Relaxed structures: Ga3AsN2

Films of Ga3AsN2 were cut with (010) or (110) faces. Each has the bulk's composition, and bare surfaces. Indices refer to the conventional cell of the ordered crystal (Cmc21). The in-plane lattice was held at the bulk's, and all atoms relaxed.

Ga3AsN2 (Cmc21), relaxed in LDA (CP2K):
{"group": "Cmc2_1", "cell": {"a": 10.301, "b": 5.903, "c": 5.565}, "sites": [["As", "4a", 0, 0.1717, 0.1231], ["Ga", "4a", 0, 0.23, 0.5474], ["Ga", "8b", 0.192, 0.351, 0.9746], ["N", "8b", 0.1759, 0.347, 0.6202]]}

The (010) surface of Ga3AsN2 (Cmc21), 8.9 Å film, relaxed in r2SCAN (our DFT code):
36
Lattice="10.3744 0 0 0 5.6001 0 0 0 20.1375" pbc="T T F"
As 8.645 0.636 6.23
N 1.649 0.732 6.72
N 5.267 0.732 6.72
Ga 1.432 2.531 6.839
Ga 5.484 2.531 6.839
Ga 3.458 0.337 7.158
Ga 8.645 2.783 7.223
As 3.458 3.603 7.335
Ga 0.15 5.524 7.61
Ga 6.766 5.524 7.61
N 0.022 3.502 7.689
N 6.894 3.502 7.689
N 0.041 0.693 9.526
N 6.875 0.693 9.526
As 3.458 0.705 9.589
Ga 0.249 2.675 9.562
Ga 6.668 2.675 9.562
Ga 3.458 3.072 9.841
Ga 8.645 0.272 10.297
As 8.645 3.505 10.549
N 1.688 3.493 10.611
N 5.229 3.493 10.611
Ga 1.48 5.475 10.576
Ga 5.436 5.475 10.576
N 1.707 0.702 12.449
N 5.209 0.702 12.449
Ga 1.579 2.724 12.528
Ga 5.337 2.724 12.528
As 8.645 0.803 12.803
Ga 3.458 5.583 12.914
Ga 8.645 3.137 12.979
Ga 0.297 5.331 13.299
Ga 6.619 5.331 13.299
N 0.08 3.532 13.418
N 6.836 3.532 13.418
As 3.458 3.436 13.907

The (010) surface of Ga3AsN2 (Cmc21), 8.9 Å film, relaxed in PBEsol (our DFT code):
36
Lattice="10.3577 0 0 0 5.5903 0 0 0 20.1375" pbc="T T F"
As 8.631 0.637 6.222
N 1.643 0.72 6.685
N 5.263 0.72 6.685
Ga 1.431 2.522 6.847
Ga 5.474 2.522 6.847
Ga 3.453 0.347 7.138
Ga 8.631 2.772 7.248
As 3.453 3.6 7.379
Ga 0.151 5.516 7.609
Ga 6.754 5.516 7.609
N 0.025 3.502 7.694
N 6.88 3.502 7.694
N 0.048 0.692 9.512
N 6.857 0.692 9.512
As 3.453 0.702 9.576
Ga 0.253 2.669 9.56
Ga 6.652 2.669 9.56
Ga 3.453 3.074 9.864
Ga 8.631 0.279 10.273
N 1.678 3.487 10.625
N 5.227 3.487 10.625
As 8.631 3.497 10.561
Ga 1.473 5.464 10.578
Ga 5.432 5.464 10.578
N 1.702 0.707 12.443
N 5.203 0.707 12.443
Ga 1.575 2.72 12.529
Ga 5.33 2.72 12.529
As 8.631 0.805 12.759
Ga 3.453 5.567 12.889
Ga 8.631 3.142 13
Ga 0.296 5.318 13.29
Ga 6.61 5.318 13.29
N 0.084 3.515 13.452
N 6.821 3.515 13.452
As 3.453 3.432 13.915

The (010) surface of Ga3AsN2 (Cmc21), 8.9 Å film, relaxed in LDA (CP2K):
36
Lattice="10.3004 0 0 0 5.5659 0 0 0 20.1375" pbc="T T F"
As 8.584 0.629 6.246
N 1.631 0.725 6.723
N 5.236 0.725 6.723
Ga 1.422 2.521 6.855
Ga 5.445 2.521 6.855
Ga 3.433 0.341 7.154
Ga 8.584 2.757 7.254
As 3.433 3.585 7.389
Ga 0.141 5.491 7.628
Ga 6.726 5.491 7.628
N 0.021 3.487 7.711
N 6.846 3.487 7.711
N 0.045 0.687 9.52
N 6.822 0.687 9.52
As 3.433 0.694 9.574
Ga 0.248 2.656 9.564
Ga 6.619 2.656 9.564
Ga 3.433 3.051 9.853
Ga 8.584 0.268 10.285
N 1.672 3.47 10.617
N 5.195 3.47 10.617
As 8.584 3.477 10.563
Ga 1.469 5.439 10.574
Ga 5.398 5.439 10.574
N 1.696 0.704 12.427
N 5.171 0.704 12.427
Ga 1.576 2.708 12.51
Ga 5.291 2.708 12.51
As 8.584 0.802 12.749
Ga 3.433 5.54 12.883
Ga 8.584 3.124 12.983
Ga 0.295 5.304 13.283
Ga 6.572 5.304 13.283
N 0.086 3.508 13.414
N 6.781 3.508 13.414
As 3.433 3.412 13.891

The (110) surface of Ga3AsN2 (Cmc21), 10.3 Å film, relaxed in r2SCAN (our DFT code):
24
Lattice="5.9763 0 0 0 5.6001 0 0 0 21.66" pbc="T T F"
As 4.779 0.659 6.127
N 0.979 3.544 6.737
Ga 0.912 5.392 6.828
Ga 5.252 2.82 7.013
Ga 2.137 2.693 7.999
N 2.01 0.712 8.121
N 3.923 3.479 8.317
Ga 3.84 5.51 8.32
Ga 0.802 0.308 9.688
N 4.824 0.699 9.9
As 0.943 3.523 9.949
Ga 4.658 2.693 10.037
Ga 4.226 5.493 11.623
As 1.964 0.723 11.711
N 4.059 3.499 11.76
Ga 2.105 3.108 11.972
N 4.961 0.679 13.343
Ga 5.044 2.71 13.34
N 0.897 3.512 13.539
Ga 0.77 5.493 13.661
Ga 3.632 0.02 14.647
Ga 1.995 2.592 14.832
N 1.928 0.744 14.923
As 4.105 3.459 15.533

The (110) surface of Ga3AsN2 (Cmc21), 10.3 Å film, relaxed in PBEsol (our DFT code):
24
Lattice="5.9686 0 0 0 5.5903 0 0 0 21.66" pbc="T T F"
As 4.764 0.651 6.131
N 0.987 3.531 6.724
Ga 0.905 5.38 6.844
Ga 5.255 2.806 7.031
Ga 2.143 2.686 7.994
N 2.017 0.713 8.12
N 3.919 3.476 8.322
Ga 3.841 5.499 8.327
Ga 0.801 0.326 9.682
N 4.816 0.701 9.903
As 0.944 3.521 9.944
Ga 4.645 2.689 10.039
Ga 4.227 5.484 11.621
As 1.96 0.725 11.716
N 4.056 3.496 11.757
Ga 2.102 3.121 11.978
N 4.953 0.68 13.338
Ga 5.031 2.704 13.334
N 0.887 3.508 13.541
Ga 0.761 5.481 13.666
Ga 3.617 0.011 14.629
Ga 1.999 2.584 14.817
N 1.916 0.736 14.936
As 4.109 3.446 15.529

The (110) surface of Ga3AsN2 (Cmc21), 10.3 Å film, relaxed in LDA (CP2K):
24
Lattice="5.9356 0 0 0 5.5659 0 0 0 21.66" pbc="T T F"
As 4.729 0.646 6.16
N 0.972 3.522 6.76
Ga 0.898 5.364 6.857
Ga 5.214 2.793 7.041
Ga 2.127 2.675 8.016
N 2.002 0.71 8.137
N 3.895 3.463 8.337
Ga 3.818 5.476 8.339
Ga 0.797 0.312 9.69
N 4.791 0.697 9.907
Ga 4.624 2.677 10.042
As 0.939 3.502 9.951
Ga 4.199 5.46 11.618
As 1.948 0.719 11.709
N 4.033 3.48 11.753
Ga 2.091 3.094 11.97
N 4.928 0.68 13.323
Ga 5.006 2.693 13.321
N 0.885 3.493 13.523
Ga 0.76 5.458 13.644
Ga 3.609 0.01 14.619
Ga 1.99 2.581 14.803
N 1.915 0.739 14.9
As 4.095 3.429 15.5
